Relaxed structures: Ba2Au4Sn3Sb

In Ba2Au4Sn3Sb, one Ba atom in 6 was replaced by K, Ca or Cs. All runs used one cell of 30 atoms, in which the atoms and the lattice relaxed.

Ba2Au4Sn3Sb (C222), relaxed in PBEsol:
{"group": "C222", "cell": {"a": 6.79, "b": 6.815, "c": 11.116}, "sites": [["Au", "2a", 0, 0, 0], ["Au", "2b", 0, 0.5, 0], ["Au", "4k", 0.25, 0.25, 0.3673], ["Ba", "4k", 0.25, 0.25, 0.7567], ["Sb", "2d", 0, 0, 0.5], ["Sn", "2c", 0, 0.5, 0.5], ["Sn", "4k", 0.25, 0.25, 0.124]]}

Ba2Au4Sn3Sb (C222), relaxed in HSE06:
{"group": "C222", "cell": {"a": 6.821, "b": 6.845, "c": 11.346}, "sites": [["Au", "2a", 0, 0, 0], ["Au", "2b", 0, 0.5, 0], ["Au", "4k", 0.25, 0.25, 0.3649], ["Ba", "4k", 0.25, 0.25, 0.7565], ["Sb", "2d", 0, 0, 0.5], ["Sn", "2c", 0, 0.5, 0.5], ["Sn", "4k", 0.25, 0.25, 0.1238]]}

K substituting for Ba in Ba2Au4Sn3Sb (C222), 1 in 6, relaxed in PBEsol:
30
Lattice="4.8206 4.8198 0 -4.8236 9.6426 0 0 0 11.0529" pbc="T T T"
Au -2.412 7.232 0.017
Au -0.002 9.642 0.023
Sn -2.397 4.806 1.365
Sn 2.41 4.82 1.378
Sn -2.428 9.657 1.365
K -0.001 2.41 2.663
Ba -0.001 7.225 2.7
Ba -0.003 12.058 2.7
Au 2.41 4.82 4.075
Au -2.396 9.619 4.07
Au 2.392 9.664 4.07
Sb 0.002 0.007 5.513
Sn 2.39 2.403 5.505
Sb -0.003 4.814 5.513
Sn -2.412 7.232 5.547
Sn 2.429 7.237 5.505
Sb -0.002 9.642 5.548
Au -0.001 2.41 7.017
Au 0.015 7.214 6.977
Au -0.019 12.069 6.977
Ba -2.4 4.81 8.364
Ba 2.41 4.82 8.361
Ba -2.425 9.653 8.364
Sn -0.001 2.41 9.727
Sn -0.024 7.257 9.677
Sn 0.02 12.026 9.677
Au 0.018 4.849 11.037
Au 2.381 7.212 11.038
Au -2.385 12.072 11.038
Au -0.022 14.434 11.037

K substituting for Ba in Ba2Au4Sn3Sb (C222), 1 in 6, relaxed in HSE06:
30
Lattice="4.8519 4.852 0 -4.8491 9.7012 0 0 0 11.2447" pbc="T T T"
Au -2.424 7.276 0.007
Au 0.002 9.702 0.012
Sn -2.411 4.835 1.378
Sn 2.426 4.852 1.41
Sn -2.438 9.717 1.378
K 0 2.426 2.715
Ba 0.001 7.272 2.753
Ba 0.002 12.132 2.753
Au -2.435 4.872 4.117
Au 2.426 4.852 4.136
Au -2.413 9.68 4.117
Sb 0.001 0.004 5.614
Sn 2.402 2.417 5.601
Sb 0 4.847 5.614
Sn -2.424 7.276 5.636
Sn 2.451 7.287 5.601
Sb 0.002 9.702 5.638
Au 0.015 7.263 7.111
Au -0.011 12.141 7.111
Au 0 2.426 7.165
Ba -2.411 4.839 8.505
Ba 2.426 4.852 8.5
Ba -2.437 9.713 8.505
Sn -0.022 7.306 9.844
Sn 0.026 12.099 9.844
Sn 0 2.426 9.912
Au 0.028 4.886 11.233
Au 2.392 7.249 11.236
Au -2.388 12.156 11.236
Au -0.024 14.518 11.233

Ca substituting for Ba in Ba2Au4Sn3Sb (C222), 1 in 6, relaxed in PBEsol:
30
Lattice="4.7764 4.7857 0 -4.751 9.546 0 0 0 11.1794" pbc="T T T"
Au 0.018 0.086 0.042
Au 2.305 2.373 0.042
Au -0.009 4.692 0.042
Au -2.371 7.162 0.001
Au 2.48 7.189 0.042
Au 0.017 9.554 0.002
Sn 2.392 4.781 1.388
Sn -2.362 9.543 1.426
Sn 2.396 9.566 1.426
Ca 0.004 2.389 2.508
Ba 0.024 7.154 2.724
Ba 0.01 11.955 2.724
Au 2.392 4.781 4.056
Au -2.37 9.558 4.107
Au 2.404 9.551 4.107
Sn 2.372 2.401 5.549
Sn 2.413 7.162 5.549
Sb 0.014 4.768 5.559
Sb 4.771 4.795 5.559
Sn -2.371 7.162 5.605
Sb 0.017 9.554 5.617
Au 0.004 2.389 7.048
Au 0.028 7.149 7.125
Au 0.006 11.96 7.125
Ba 2.392 4.781 8.45
Ba -2.356 9.539 8.464
Ba 2.389 9.569 8.464
Sn 0.004 2.389 9.714
Sn 0.054 7.124 9.844
Sn -0.02 11.985 9.844

Ca substituting for Ba in Ba2Au4Sn3Sb (C222), 1 in 6, relaxed in HSE06:
30
Lattice="4.8088 4.8183 0 -4.7777 9.6055 0 0 0 11.3612" pbc="T T T"
Au 0.017 0.086 0.045
Au 2.323 2.39 0.041
Au -0.007 4.722 0.045
Au -2.384 7.207 0.007
Au 2.496 7.236 0.041
Au 0.021 9.616 0.004
Sn -2.389 4.805 1.446
Sn 2.41 4.813 1.407
Sn -2.378 9.609 1.446
Ca 0.005 2.404 2.547
Ba 0.025 7.202 2.77
Ba 0.016 12.03 2.77
Au 2.41 4.813 4.104
Au -2.378 4.788 4.155
Au -2.389 9.625 4.155
Sb -0.006 0.018 5.648
Sn 2.379 2.418 5.638
Sb 0.016 4.79 5.648
Sn 2.44 7.208 5.638
Sn -2.384 7.207 5.688
Sb 0.021 9.616 5.699
Au 0.005 2.404 7.193
Au 0.028 7.194 7.258
Au 0.014 12.038 7.258
Ba 2.41 4.813 8.587
Ba -2.367 9.601 8.597
Ba 2.409 9.631 8.597
Sn 0.005 2.404 9.883
Sn 0.053 7.172 10.01
Sn -0.012 12.059 10.01

Cs substituting for Ba in Ba2Au4Sn3Sb (C222), 1 in 6, relaxed in PBEsol:
30
Lattice="4.8455 4.8396 0 -4.8627 9.6964 0 0 0 11.0334" pbc="T T T"
Au -2.434 7.271 0.015
Au -0.011 9.691 0.016
Sn 2.42 4.842 1.35
Sn -2.438 9.697 1.346
Sn 2.415 9.684 1.346
Cs -0.003 2.423 2.708
Ba -0.012 7.266 2.7
Ba -0.011 12.115 2.7
Au 2.42 4.842 4.092
Au -2.415 9.662 4.071
Au 2.392 9.719 4.071
Sb -0.008 4.854 5.533
Sn -2.434 7.271 5.53
Sn 2.424 7.274 5.528
Sb -0.011 9.691 5.525
Sn -2.447 12.107 5.528
Sb -0.015 14.528 5.533
Au -0.007 7.266 6.934
Au -0.016 12.116 6.934
Au -0.003 2.423 7.037
Ba -2.409 4.829 8.348
Ba -2.459 9.713 8.348
Ba 2.42 4.842 8.362
Sn -0.065 7.328 9.625
Sn 0.042 12.054 9.625
Sn -0.003 2.423 9.766
Au 0.006 4.931 10.989
Au 2.331 7.252 10.993
Au -2.354 12.129 10.993
Au -0.029 14.451 10.989

Cs substituting for Ba in Ba2Au4Sn3Sb (C222), 1 in 6, relaxed in HSE06:
30
Lattice="4.8743 4.8673 0 -4.8794 9.7396 0 0 0 11.2656" pbc="T T T"
Au -2.441 7.304 0.002
Au -0.003 9.738 0.001
Sn 2.436 4.868 1.4
Sn -2.444 9.745 1.353
Sn 2.437 9.731 1.353
Cs -0.001 2.434 2.779
Ba -0.009 7.304 2.761
Ba 0.002 12.171 2.761
Au -2.418 9.705 4.117
Au 2.411 9.771 4.117
Au 2.436 4.868 4.179
Sn -2.441 7.304 5.635
Sb -0.003 9.738 5.635
Sb -0.006 4.889 5.661
Sn 2.438 7.317 5.651
Sn -2.445 12.158 5.651
Sb -0.001 14.587 5.661
Au -0.009 7.312 7.095
Au 0.002 12.164 7.095
Au -0.001 2.434 7.225
Ba -2.414 4.85 8.524
Ba 2.436 4.868 8.527
Ba -2.467 9.759 8.524
Sn -0.063 7.37 9.817
Sn 0.056 12.106 9.817
Sn -0.001 2.434 10.003
Au 0.032 4.974 11.223
Au 2.331 7.267 11.231
Au -2.337 12.209 11.231
Au -0.039 14.502 11.223
